Relaxed structures: CuGaSi2O6

One point defect at a time was put into CuGaSi2O6: O vacancy (next to 1 Cu and 2 Si); O vacancy (next to 1 Ga and 2 Si); Ga-on-Si antisite (site 2 of 2). The perfect cell has 40 atoms. Its lattice was held, and the atoms relaxed.

A neutral O vacancy (next to 1 Cu and 2 Si) in CuGaSi2O6 (R3), 40-atom cell, relaxed in r2SCAN:
39
Lattice="-4.7476 -2.741 4.5443 -4.7476 2.741 -4.5443 0 -5.482 -4.5443" pbc="T T T"
Si -4.742 -2.721 -6.916
O -4.06 -4.076 -5.85
O -6.233 -2.615 -5.896
O -3.91 -1.461 -5.857
Ga -7.04 -4.117 -4.91
Ga -2.36 -4.056 -4.934
Ga -4.757 -0.03 -4.915
Cu -5.128 -3.491 -3.615
O -5.606 -1.132 -3.35
O -3.244 -5.207 -3.294
O -8.012 -5.15 -3.288
O -0.985 -4.335 -3.331
O -2.954 -2.806 -3.335
O -3.344 -0.216 -3.323
O -5.204 1.333 -3.299
O -7.668 -2.719 -3.249
Si -4.695 -5.479 -2.355
Si -2.395 -1.369 -2.431
Si -7.102 -1.332 -2.411
Si -2.359 -4.091 -2.218
Si -7.143 -4.043 -2.208
Si -4.73 -0.009 -2.231
O -6.231 -5.344 -1.411
O -1.682 -2.69 -1.38
O -6.28 -0.111 -1.388
O -4.03 -6.811 -1.311
O -3.886 -4.195 -1.302
O -6.406 -2.693 -1.325
O -8.637 -1.265 -1.304
O -3.874 -1.286 -1.346
O -1.554 -0.064 -1.333
Ga -4.728 -2.716 -0.352
Cu -4.771 -5.466 0.67
Cu -2.328 -1.365 0.659
Cu -7.102 -1.302 0.688
O -5.659 -3.795 1.229
O -3.366 -2.951 1.239
O -5.217 -1.383 1.244
Si -4.747 -2.73 2.372

A neutral O vacancy (next to 1 Cu and 2 Si) in CuGaSi2O6 (R3), 40-atom cell, relaxed in PBEsol:
39
Lattice="-4.7576 -2.7468 4.5476 -4.7576 2.7468 -4.5476 0 -5.4936 -4.5476" pbc="T T T"
Si -4.752 -2.726 -6.918
O -4.079 -4.084 -5.853
O -6.242 -2.614 -5.9
O -3.916 -1.469 -5.862
Ga -7.054 -4.124 -4.92
Ga -2.367 -4.066 -4.944
Ga -4.766 -0.027 -4.927
Cu -5.144 -3.495 -3.602
O -5.61 -1.146 -3.356
O -8.027 -5.171 -3.297
O -3.243 -5.227 -3.308
O -0.982 -4.336 -3.34
O -2.974 -2.814 -3.338
O -7.697 -2.726 -3.263
O -3.345 -0.204 -3.333
O -5.225 1.335 -3.31
Si -4.705 -5.487 -2.356
Si -2.399 -1.37 -2.428
Si -7.117 -1.338 -2.411
Si -7.155 -4.053 -2.216
Si -2.364 -4.097 -2.225
Si -4.741 -0.011 -2.236
O -6.241 -5.351 -1.409
O -1.69 -2.693 -1.379
O -6.291 -0.117 -1.385
O -4.043 -6.824 -1.312
O -3.891 -4.211 -1.301
O -6.426 -2.696 -1.328
O -8.647 -1.264 -1.307
O -3.877 -1.284 -1.347
O -1.557 -0.073 -1.336
Ga -4.737 -2.722 -0.361
Cu -4.787 -5.477 0.698
Cu -2.333 -1.371 0.697
Cu -7.112 -1.3 0.719
O -5.665 -3.81 1.222
O -3.368 -2.95 1.231
O -5.235 -1.387 1.236
Si -4.755 -2.735 2.369

A neutral O vacancy (next to 1 Ga and 2 Si) in CuGaSi2O6 (R3), 40-atom cell, relaxed in r2SCAN:
39
Lattice="-4.7476 -2.741 4.5443 -4.7476 2.741 -4.5443 0 -5.482 -4.5443" pbc="T T T"
Si -4.733 -2.746 -6.94
O -6.227 -2.689 -5.873
O -4.063 -4.058 -5.814
O -3.931 -1.45 -5.843
Ga -7.124 -4.095 -4.881
Ga -2.315 -4.127 -4.929
Ga -4.751 0.075 -4.899
Cu -4.692 -2.712 -3.734
O -7.991 -5.229 -3.269
O -3.245 -5.247 -3.332
O -0.953 -4.37 -3.309
O -7.586 -2.792 -3.319
O -2.804 -2.815 -3.257
O -5.216 1.301 -3.305
O -5.715 -4.326 -3.241
O -5.627 -1.085 -3.217
O -3.354 -0.346 -2.997
Si -2.194 -1.42 -2.358
Si -7.152 -1.338 -2.392
Si -4.743 -5.498 -2.347
Si -2.328 -4.189 -2.219
Si -7.142 -4.122 -2.173
Si -4.809 0.092 -2.16
O -4.035 -6.824 -1.281
O -6.264 -5.371 -1.263
O -3.873 -4.297 -1.344
O -1.633 -2.771 -1.302
O -6.523 -2.711 -1.289
O -8.612 -1.281 -1.33
O -6.264 -0.086 -1.239
O -1.484 -0.145 -1.242
Ga -4.685 -2.609 -0.994
Cu -3.211 -1.32 -0.037
Cu -4.731 -5.439 0.672
Cu -7.159 -1.548 0.655
O -5.604 -3.806 1.267
O -3.257 -2.885 1.33
O -5.299 -1.37 1.362
Si -4.691 -2.703 2.286

A neutral O vacancy (next to 1 Ga and 2 Si) in CuGaSi2O6 (R3), 40-atom cell, relaxed in PBEsol:
39
Lattice="-4.7576 -2.7468 4.5476 -4.7576 2.7468 -4.5476 0 -5.4936 -4.5476" pbc="T T T"
Si -4.739 -2.756 -6.937
O -6.235 -2.694 -5.872
O -4.072 -4.061 -5.803
O -3.939 -1.461 -5.846
Ga -7.149 -4.103 -4.891
Ga -2.312 -4.14 -4.94
Ga -4.749 0.085 -4.899
Cu -4.698 -2.717 -3.692
O -7.999 -5.251 -3.278
O -3.25 -5.264 -3.337
O -0.951 -4.375 -3.316
O -7.609 -2.798 -3.327
O -2.818 -2.822 -3.257
O -5.23 1.3 -3.298
O -5.722 -4.324 -3.244
O -5.63 -1.093 -3.221
O -3.35 -0.339 -3.001
Si -7.168 -1.331 -2.394
Si -4.756 -5.513 -2.344
Si -2.191 -1.424 -2.35
Si -2.331 -4.2 -2.217
Si -7.159 -4.128 -2.175
Si -4.808 0.086 -2.146
O -4.053 -6.838 -1.293
O -6.27 -5.379 -1.264
O -3.876 -4.317 -1.332
O -1.638 -2.776 -1.294
O -6.55 -2.708 -1.279
O -8.627 -1.27 -1.341
O -1.475 -0.15 -1.248
O -6.283 -0.091 -1.237
Ga -4.692 -2.613 -1.05
Cu -3.261 -1.304 -0.039
Cu -4.742 -5.464 0.711
Cu -7.186 -1.563 0.664
O -5.612 -3.826 1.253
O -3.261 -2.881 1.308
O -5.322 -1.37 1.34
Si -4.702 -2.709 2.267

A neutral Ga-on-Si antisite (site 2 of 2) in CuGaSi2O6 (R3), 40-atom cell, spin-polarized, relaxed in r2SCAN:
{"group": "R3", "cell": {"a": 9.495, "c": 13.633}, "sites": [["Cu", "3a", 0, 0, 0.3837], ["Cu", "9b", 0.0032, 0.5029, 0.379], ["Ga", "3a", 0, 0, 0.6457], ["Ga", "3a", 0, 0, 0.8506], ["Ga", "9b", 0.1696, 0.3407, 0.9727], ["O", "9b", 0.0001, 0.1729, 0.568], ["O", "9b", 0.0022, 0.6772, 0.5682], ["O", "9b", 0.0123, 0.1631, 0.2353], ["O", "9b", 0.0337, 0.861, 0.0901], ["O", "9b", 0.0368, 0.3618, 0.0908], ["O", "9b", 0.1389, 0.6734, 0.0901], ["O", "9b", 0.1614, 0.4757, 0.5768], ["O", "9b", 0.1704, 0.1365, 0.754], ["Si", "3a", 0, 0, 0.1563], ["Si", "9b", 0.0021, 0.4993, 0.1575], ["Si", "9b", 0.166, 0.8319, 0.1722]]}

A neutral Ga-on-Si antisite (site 2 of 2) in CuGaSi2O6 (R3), 40-atom cell, spin-polarized, relaxed in PBEsol:
{"group": "R3", "cell": {"a": 9.515, "c": 13.643}, "sites": [["Cu", "3a", 0, 0, 0.3858], ["Cu", "9b", 0.0023, 0.5022, 0.3802], ["Ga", "3a", 0, 0, 0.6458], ["Ga", "3a", 0, 0, 0.8506], ["Ga", "9b", 0.1699, 0.3402, 0.972], ["O", "9b", 0.0005, 0.1732, 0.5676], ["O", "9b", 0.0024, 0.6783, 0.5681], ["O", "9b", 0.0126, 0.1628, 0.2356], ["O", "9b", 0.0334, 0.8606, 0.0898], ["O", "9b", 0.0352, 0.3607, 0.0903], ["O", "9b", 0.14, 0.6738, 0.0892], ["O", "9b", 0.1621, 0.4755, 0.5773], ["O", "9b", 0.1702, 0.1376, 0.7539], ["Si", "3a", 0, 0, 0.1567], ["Si", "9b", 0.002, 0.4995, 0.1578], ["Si", "9b", 0.1664, 0.8324, 0.1719]]}
